Tetragonal WCu5PtNi from first principles

This crystal was built from WPt6Ni (P4/mmm) by replacing 83.3% of the Pt by Cu in an ordered pattern.

How was it computed?
PBEsol: plane-wave DFT (VASP), gave the structure
MACE-MPA-0: machine-learned potential, relaxed for itself
r2SCAN: meta-GGA DFT (VASP), at the PBEsol geometry

Computing times, on virtual CPUs of a shared Intel Xeon server
Method | k-points | One run
PBEsol (VASP) | 6×6×6 | 2.1 min on 8 CPUs
r2SCAN (VASP) | 6×6×6 | 7.8 min on 8 CPUs
MACE-MPA-0 | n/a | under 1 s on 1 CPU
One run is the wall time to compute the 16-atom cell from scratch, at fixed geometry with those k-points, plus any analysis of its bands, orbitals and charges, which differs between methods.

The properties listed below are for a state with no moment on Ni. The density of states is a broadened average over interpolated bands, and can be 20% or more from the value at the Fermi level itself.

Where are the atoms?
data_WCu5PtNi
_symmetry_space_group_name_H-M 'I4mm'
_symmetry_Int_Tables_number 107
_cell_length_a 5.273
_cell_length_b 5.273
_cell_length_c 14.222
_cell_angle_alpha 90
_cell_angle_beta 90
_cell_angle_gamma 90
loop_
_atom_site_label
_atom_site_fract_x
_atom_site_fract_y
_atom_site_fract_z
Ni1 0 0.5 0.2498
W1 0 0.5 0.0003
Cu1 0 0 0.0039
Pt1 0 0 0.4963
Cu2 0 0 0.2502
Pt2 0 0 0.7497
Cu3 0.2461 0.2461 0.1298
Cu4 0.252 0.252 0.3701

What is known of its stability?
At 0 K, MACE-MPA-0 finds no imaginary vibration in a supercell of 64 atoms. In PBEsol it is unstable against its elements.

What does the calculation predict?
Property | Method and value
Formation energy (eV/atom) | PBEsol gives 0.185, MACE-MPA-0 gives 0.152
Volume per atom (Å³) | PBEsol gives 12.36, MACE-MPA-0 gives 12.88
Bulk modulus (GPa) | MACE-MPA-0 gives 179
Density of states within 0.4 eV of E_F (states/eV per atom) | PBEsol gives 0.82, r2SCAN gives 0.75

It has no band gap in PBEsol. The force field EAM disagrees on the bulk modulus, giving 103 GPa.